Rb6TiCrO7 (Pc)

The starting structure is that of K6Ti2O7 (Pc), with the Ti on one of its sites replaced by Cr, and K replaced by Rb.

VASP relaxed the atoms and the lattice in PBE+U, with PBE PAW potentials (O, Ti_pv, Cr_pv, Rb_sv), a 520 eV cutoff, Gaussian smearing of 0.05 eV, U = 3.7 eV on Cr d and 4×3×2 k-points along the computed cell's own vectors. r2SCAN was run once at that geometry, with no U, from the same starting spins. Its potential for Cr has the 3p shell in the core. The spins are collinear and spin–orbit coupling is left out, so no moment has an orbital part. An atom's moment is the part within a sphere round it, so the atoms' moments needn't add up to the cell's. In a test, such moments on V to Ni lay typically 0.2 to 0.4 μB from measured ordered moments. In a test, a search of spin orders like the one below ended with antiparallel spins for three in four known antiferromagnets, and with parallel ones for seven in eight ferromagnets.

Computing times, on virtual CPUs of a shared server
Method | k-points | Work | Runs | Total CPU time
PBE+U (VASP) | 4×3×2 | 1 cell of 30 atoms, relaxed | 3 | 3.3 h
r2SCAN (VASP) | 4×3×2 | 1 cell of 30 atoms, fixed geometry | 1 | 2.1 h
A total includes any relaxation, mostly from another method's geometry, and further runs for band edges, spin states, other properties or references, whose cells and meshes can differ.

The PBE+U formation energy is against the pure elements, each relaxed by the same method but with no U on Cr. It includes the fitted corrections of Wang et al. (2021) that the Materials Project uses: −0.687 eV for each O and −1.999 eV for each Cr. In a test on known compounds, such values lay typically 0.05 eV per atom from measured enthalpies, and over 0.18 in one case of ten. It doesn't show whether the crystal is stable against other compounds.

The crystal is monoclinic (Pc). Its 30-atom cell in JSON:
{"lattice_angstrom": [[6.9348, 0.0, -0.0104], [0.0, 9.6497, 0.0], [-6.5928, 0.0, 9.8009]], "species": ["O", "O", "O", "O", "O", "O", "O", "O", "O", "O", "O", "O", "O", "O", "Ti", "Ti", "Cr", "Cr", "Rb", "Rb", "Rb", "Rb", "Rb", "Rb", "Rb", "Rb", "Rb", "Rb", "Rb", "Rb"], "fractional": [[0.2499, 0.9162, 0.4897], [0.8092, 0.5429, 0.7877], [0.5568, 0.3393, 0.5623], [0.2499, 0.0838, 0.9897], [0.0593, 0.1592, 0.1526], [0.8092, 0.4571, 0.2877], [0.8068, 0.9605, 0.9266], [0.812, 0.247, 0.8597], [0.812, 0.753, 0.3597], [0.3657, 0.4166, 0.7279], [0.3657, 0.5834, 0.2279], [0.5568, 0.6607, 0.0623], [0.0593, 0.8408, 0.6526], [0.8068, 0.0395, 0.4266], [0.6292, 0.6125, 0.2309], [0.6292, 0.3875, 0.7309], [0.9942, 0.109, 0.9896], [0.9942, 0.891, 0.4896], [0.3588, 0.102, 0.7844], [0.3588, 0.898, 0.2844], [0.1039, 0.2221, 0.4049], [0.2621, 0.6, 0.4354], [0.2621, 0.4, 0.9354], [0.9055, 0.4584, 0.0796], [0.9055, 0.5416, 0.5796], [0.1039, 0.7779, 0.9049], [0.5158, 0.7235, 0.8123], [0.716, 0.0407, 0.6394], [0.716, 0.9593, 0.1394], [0.5158, 0.2765, 0.3123]]}

Spin moments in μB, in the same order of atoms:
PBE+U: −0.02 0.00 0.00 −0.02 −0.02 0.00 −0.01 0.00 0.00 0.00 0.00 0.00 −0.02 −0.01 0.01 0.01 1.95 1.95 0.00 0.00 0.00 0.00 0.00 0.00 0.00 0.00 0.00 0.00 0.00 0.00
r2SCAN: 0.01 0.00 0.00 0.01 0.01 0.00 0.02 0.01 0.01 0.00 0.00 0.00 0.01 0.02 0.01 0.01 1.82 1.82 0.00 0.00 0.00 0.00 0.00 0.00 0.00 0.00 0.00 0.00 0.00 0.00

Property | Method and value
Net spin moment of the 30-atom cell | PBE+U gives 4.00 μB, r2SCAN gives 4.00 μB
Formation energy | PBE+U gives −2.206 eV/atom
Volume | PBE+U gives 21.84 Å³ per atom

In PBE+U the state given has parallel spins, and a gap at the computed k-points. Its spins started with sizes of 0.6 μB on Ti and 4 μB on Cr. The crystal was first relaxed from a start with parallel spins, and one other pattern of signs was then tried at that geometry. The first state is the one given. The other had antiparallel spins that cancel, and lay within 1 meV per atom of Cr of it, above or below. So small a difference leaves the true order open. The relaxation kept the symmetry of the atoms and their starting spins. Any distortions of under 0.02 Å were then averaged out.